Monoclinic HfTiO from first principles

This crystal was built from Ti2O (P-3m1) by making a 2 + 2 superlattice of Ti and Hf (11-20) planes.

We optimised the atoms and lattice with plane-wave r2SCAN in VASP, keeping the symmetry. We then ran LDA (VASP) on the result. For comparison we relaxed it with PBEsol (Quantum ESPRESSO) and the machine-learned potential SevenNet-0.

Computing times, on virtual CPUs of a shared Intel Xeon server
Method | k-points | One run
r2SCAN (VASP) | 6×6×5 | not given
r2SCAN (GPAW) | 6×6×5 | 12 min on 8 CPUs
PBEsol (Quantum ESPRESSO) | 6×6×5 | not given
LDA (VASP) | 6×6×5 | not given
TPSS (VASP) | 6×6×5 | not given
SevenNet-0 | n/a | under 1 s on 1 CPU
PBEsol+DMFT (w2dynamics) | 8×6×6 | not given
One run is the wall time to compute the 12-atom cell from scratch, at fixed geometry with those k-points, plus any analysis of its bands, orbitals and charges, which differs between methods. DMFT's k-points and times are for primitive cells, which can have fewer atoms, and one run covers its bands and all the iterations of its loop.

The density of states is a broadened average over interpolated bands, and can be 20% or more from the value at the Fermi level itself.

Monoclinic, P2/c (No. 13), with a = 5.014 Å, b = 6.158 Å, c = 5.341 Å, β = 90.2°
O 2e (0, 0.132, 1/4), 2e (0, 0.617, 1/4)
Hf 4g (0.267, 0.132, 0.920)
Ti 4g (0.271, 0.380, 0.414)

At 0 K, SevenNet-0 finds no imaginary vibration in a supercell of 48 atoms.

Formation energy (eV/atom): r2SCAN gives −1.928, PBEsol gives −1.828, SevenNet-0 gives −1.872
Volume per atom (Å³): r2SCAN gives 13.74, PBEsol gives 13.53, SevenNet-0 gives 13.57
Bulk modulus (GPa): SevenNet-0 gives 231
Density of states within 0.4 eV of E_F (states/eV per atom): r2SCAN gives 0.31, PBEsol gives 0.37, LDA gives 0.37

It has no band gap in r2SCAN, and the states at the Fermi level are mainly Ti d and Hf d. Dynamical mean-field theory (PBEsol+DMFT in w2dynamics; U = 4.6 eV and J = 0.57 eV on Ti d; a static U of 8 eV on O p) describes the paramagnet at 600 K. Such results depend on U and J, and some true Mott insulators stay metals. The paramagnet is a Fermi liquid. It has a mass enhancement of 1.1 and no large unscreened d moment.